Ni9Zn7Sb8 (Fm-3m)

The starting structure is that of Ru9Zn7Sb8 (Fm-3m), with Ru replaced by Ni.

VASP relaxed the atoms and the lattice in PBE, with PBE PAW potentials (Ni_pv, Zn, Sb), a 520 eV cutoff, Gaussian smearing of 0.1 eV and 4×4×4 k-points along the computed cell's own vectors. The spins are collinear and spin–orbit coupling is left out, so no moment has an orbital part. An atom's moment is the part within a sphere round it, so the atoms' moments needn't add up to the cell's.

Computing times, on virtual CPUs of a shared Intel Xeon server
Method | k-points | Work | Runs | Total CPU time
PBE (VASP) | 4×4×4 | 1 cell of 24 atoms, relaxed | 4 | 2.4 h
A total includes any relaxation, mostly from another method's geometry, and further runs for band edges, spin states, other properties or references, whose cells and meshes can differ.

The PBE formation energy is against the pure elements, each relaxed by the same method, and has no fitted corrections. In a test on known compounds, such values lay typically 0.05 eV per atom from measured enthalpies, and over 0.18 in one case of ten. It doesn't show whether the crystal is stable against other compounds.

The crystal is cubic (Fm-3m). Its 24-atom cell in fractional coordinates:
a, b, c = 8.293, 8.293, 8.293 Å; α, β, γ = 60°, 60°, 60°
Ni 0.1227 0.1227 0.1227
Ni 0.1227 0.1227 0.6318
Ni 0.6318 0.1227 0.1227
Ni 0.1227 0.6318 0.1227
Ni 0.8773 0.8773 0.8773
Ni 0.8773 0.8773 0.3682
Ni 0.8773 0.3682 0.8773
Ni 0.3682 0.8773 0.8773
Ni 0.5 0.5 0.5
Zn 0.5 0 0
Zn 0 0.5 0.5
Zn 0 0.5 0
Zn 0 0 0.5
Zn 0.5 0 0.5
Zn 0.5 0.5 0
Zn 0 0 0
Sb 0.7276 0.2724 0.2724
Sb 0.2724 0.7276 0.7276
Sb 0.2724 0.7276 0.2724
Sb 0.2724 0.2724 0.7276
Sb 0.7276 0.2724 0.7276
Sb 0.7276 0.7276 0.2724
Sb 0.25 0.25 0.25
Sb 0.75 0.75 0.75

Spin moments in μB, in the same order of atoms:
PBE: 0.00 0.00 0.00 0.00 0.00 0.00 0.00 0.00 0.00 0.00 0.00 0.00 0.00 0.00 0.00 0.00 0.00 0.00 0.00 0.00 0.00 0.00 0.00 0.00

Property | Method and value
Net spin moment of the 24-atom cell | PBE gives 0.01 μB
Formation energy | PBE gives −0.189 eV/atom
Volume | PBE gives 16.80 Å³ per atom

In PBE the state given has no atom with a moment of 0.1 μB or more, and no gap or one of under 0.1 eV. Its spins started with sizes of 1.5 μB on Ni. The crystal was first relaxed from a start with parallel spins, and two other patterns of signs were then tried at that geometry. Both ended with much the same moments as the first. An order that wasn't tried may lie lower. The relaxation kept the symmetry of the atoms and their starting spins. Any distortions of under 0.02 Å were then averaged out.